Relaxed structures: MgZn5O6

One point defect at a time was put into MgZn5O6: O vacancy (site 1 of 6); O vacancy (site 6 of 6). The perfect cell has 36 atoms. Its lattice was held, and the atoms relaxed.

A neutral O vacancy (site 1 of 6) in MgZn5O6 (P3m1), 36-atom cell, relaxed in PBE (VASP):
{"group": "P31m", "cell": {"a": 5.7, "c": 15.826}, "sites": [["Mg", "1a", 0, 0, 0.8305], ["Mg", "2b", "1/3", "2/3", 0.8334], ["O", "1a", 0, 0, 0.628], ["O", "1a", 0, 0, 0.9573], ["O", "2b", "1/3", "2/3", 0.2951], ["O", "2b", "1/3", "2/3", 0.6239], ["O", "2b", "1/3", "2/3", 0.9607], ["O", "3c", 0, 0.6649, 0.7946], ["O", "3c", 0, 0.6712, 0.456], ["O", "3c", 0, 0.6746, 0.1302], ["Zn", "1a", 0, 0, 0.1837], ["Zn", "1a", 0, 0, 0.5013], ["Zn", "2b", "1/3", "2/3", 0.1673], ["Zn", "2b", "1/3", "2/3", 0.4953], ["Zn", "3c", 0, 0.6636, 0.6671], ["Zn", "3c", 0, 0.6707, 0.0023], ["Zn", "3c", 0, 0.6935, 0.3284]]}

A neutral O vacancy (site 6 of 6) in MgZn5O6 (P3m1), 36-atom cell, relaxed in PBE (VASP):
{"group": "P31m", "cell": {"a": 5.7, "c": 15.826}, "sites": [["Mg", "3c", 0, 0.3379, 0.8285], ["O", "1a", 0, 0, 0.1248], ["O", "1a", 0, 0, 0.4597], ["O", "2b", "1/3", "2/3", 0.1236], ["O", "2b", "1/3", "2/3", 0.4627], ["O", "2b", "1/3", "2/3", 0.7944], ["O", "3c", 0, 0.3257, 0.6307], ["O", "3c", 0, 0.3312, 0.9543], ["O", "3c", 0, 0.3346, 0.2929], ["Zn", "1a", 0, 0, 0.333], ["Zn", "1a", 0, 0, 0.6878], ["Zn", "1a", 0, 0, 0.9982], ["Zn", "2b", "1/3", "2/3", 0.3354], ["Zn", "2b", "1/3", "2/3", 0.6656], ["Zn", "2b", "1/3", "2/3", 0.9968], ["Zn", "3c", 0, 0.3292, 0.5033], ["Zn", "3c", 0, 0.3343, 0.1658]]}
